Relaxed structures: NiO

In NiO, one Ni atom in 14 was replaced by Cr, Fe or Au. All runs used one cell of 28 atoms, in which the atoms and the lattice relaxed.

Au substituting for Ni in NiO (R-3m), 1 in 14, spin-polarized, relaxed in PBEsol (VASP):
{"group": "R-3", "cell": {"a": 7.835, "c": 14.261}, "sites": [["Au", "3a", 0, 0, 0], ["Ni", "3b", 0, 0, 0.5], ["Ni", "18f", 0.0429, 0.2342, 0.6678], ["Ni", "18f", 0.0585, 0.2379, 0.163], ["O", "6c", 0, 0, 0.2468], ["O", "18f", 0.041, 0.2332, 0.4157], ["O", "18f", 0.0519, 0.2712, 0.9098]]}
